Computed properties of SrCa2Te3 (Immm)

The starting structure is a calculated one from the Alexandria database (agm005651143).

Structure relaxed by HSE06 in our DFT code. Relaxed separately: r2SCAN (our DFT code) and the machine-learned potential PET-OMat-S+D3(BJ).

Computing times, on virtual CPUs of a shared AMD EPYC server
Method | k-points | One run
HSE06 (our DFT code) | 6×6×6 | 40 s on 6 CPUs
HSE06 (VASP) | 4×4×4 | not given
r2SCAN (our DFT code) | 6×6×6 | 51 s on 1 CPU
r2SCAN+D3(BJ) (our DFT code) | 6×6×6 | 30 s on 1 CPU
HSE12+SOC (our DFT code) | 3×3×3 | 2.8 min on 2 CPUs
PET-OMat-S+D3(BJ) | n/a | under 1 s on 1 CPU
One run is the wall time to compute the 6-atom cell from scratch, at fixed geometry with those k-points, plus any analysis of its bands, orbitals and charges, which differs between methods. Semilocal runs correct the energies, forces and stresses of HSE06 (VASP) for a coarse k-mesh, and a single run's time leaves them out.

Spin-orbit coupling is left out of the properties listed below, though the crystal holds Te.

Band gap (eV): HSE06 gives 2.37, r2SCAN gives 2.02
Formation energy (eV/atom): HSE06 gives −1.873, r2SCAN gives −1.955, PET-OMat-S+D3(BJ) gives −1.710
Volume per atom (Å³): HSE06 gives 34.15, r2SCAN gives 34.23, PET-OMat-S+D3(BJ) gives 32.89
Bulk modulus (GPa): PET-OMat-S+D3(BJ) gives 40
Harmonic-mean hole mass (m_e): r2SCAN gives 0.36
Shear modulus (GPa): PET-OMat-S+D3(BJ) gives 24

In HSE06 the gap is indirect; the valence edge is mainly Te p; the conduction edge is mainly Ca d, Sr d and Te d. LDA in our DFT code disagrees on the band gap, giving 1.28 eV. Local-orbital PBEsol in the program CP2K disagrees on the band gap, giving 1.36 eV.

At 0 K, PBEsol in the program GPAW finds no imaginary vibration at the zone centre.

The crystal is orthorhombic (Immm). Its primitive cell in extended XYZ format, in Å:
6
Lattice="-4.5811 0 0 0 6.503 0 2.2905 -3.2515 -6.8774" pbc="T T T"
Ca -2.291 3.251 -2.282
Ca 0 0 -4.596
Sr 0 0 0
Te 0 3.251 0
Te 0 3.251 -4.49
Te -2.291 0 -2.388

Sr has 6 Te at 3.25 to 3.31 Å; Ca has 6 Te at 3.18 to 3.25 Å.